Computed properties of TiTaAgAl (Pmmm)

This crystal was built from TiTaRuAl (Pmmm; itself made from TiRu by substitution) by replacing Ru by Ag.

How was it computed?
The geometry is from r2SCAN (our DFT code, 500 eV cutoff) under symmetry constraints. Values from the hybrid HSE06 (our DFT code) follow a separate relaxation.

Computing times, on virtual CPUs of a shared Intel Xeon server
Method | k-points | One run
r2SCAN (our DFT code) | 9×10×12 | 70 s on 1 CPU
rMS-RPBEl (VASP) | 9×10×12 | not given
HSE06 (our DFT code) | 7×8×10 | 49 s on 4 CPUs
HISS (our DFT code) | 7×8×10 | 46 s on 4 CPUs
One run is the wall time to compute the 4-atom cell from scratch, at fixed geometry with those k-points, plus any analysis of its bands, orbitals and charges, which differs between methods.

The cell's proportions changed by 41% as it relaxed. The plasma energy is the unscreened one, from the bands' slopes on the Fermi surface, which was sampled on a fine grid of its own, and not on the k-mesh. It is not the plasmon's energy, which is shifted by transitions between bands. Among metals that have been measured, Drude fits to optical data mostly come within 10% of such values for simple and noble metals. They are up to about 40% lower for transition metals and their compounds, and lower still for strongly correlated ones. The mean over directions is a root mean square. Spin-orbit coupling can matter with Ta: in tests on metals with 5d elements, it lowered the plasma energy by 5% typically and 17% at most. The product ρλ of resistivity and mean free path follows from the Fermi surface alone, which was sampled on a fine grid of its own, and not on the k-mesh. It assumes one mean free path λ for all electrons, and gives neither ρ nor λ by itself. The smaller it is, the less resistivity a thin film's or wire's surfaces add. As a guide to real films it is rough: among metals that have been measured, fits to resistivity against thickness match it for some, and are larger for most, at times tenfold. The mean over directions is a harmonic one. Spin-orbit coupling can matter with Ta: in tests on W and Pt, it raised ρλ by 10 to 25%. HSE06 tends to make a metal's bands too wide and its moments too large, so a GGA is often nearer to measurement.

What does the calculation predict?
Property | r2SCAN | HSE06
Formation energy (eV/atom) | −0.056 | −0.045
Volume per atom (Å³) | 16.60 | 16.64
Drude plasma energy (mean over directions), in eV | 4.56 | n/a
Resistivity times mean free path, ρλ (mean over directions), in 10⁻¹⁶ Ω m² | 11.2 | n/a

It has no band gap in r2SCAN, and the states at the Fermi level are mainly Ti d and Ta d. It has none in HSE06 or HISS either. PBEsol in our DFT code disagrees on the resistivity times mean free path, ρλ (mean over directions), giving 8.3 × 10⁻¹⁶ Ω m².

What is known of its stability?
At 0 K, PBEsol in our DFT code finds an imaginary vibration in a supercell of 576 atoms, which may only come from too few k-points, though HSE06 finds no imaginary vibration at the zone centre.

Where are the atoms?
The crystal is orthorhombic (Pmmm). Its primitive cell in JSON:
{"lattice_angstrom": [[4.2227, 0.0, 0.0], [0.0, 3.7915, 0.0], [0.0, 0.0, 4.1476]], "species": ["Al", "Ti", "Ag", "Ta"], "fractional": [[0.5, 0.5, 0.0], [0.0, 0.5, 0.5], [0.5, 0.0, 0.5], [0.0, 0.0, 0.0]]}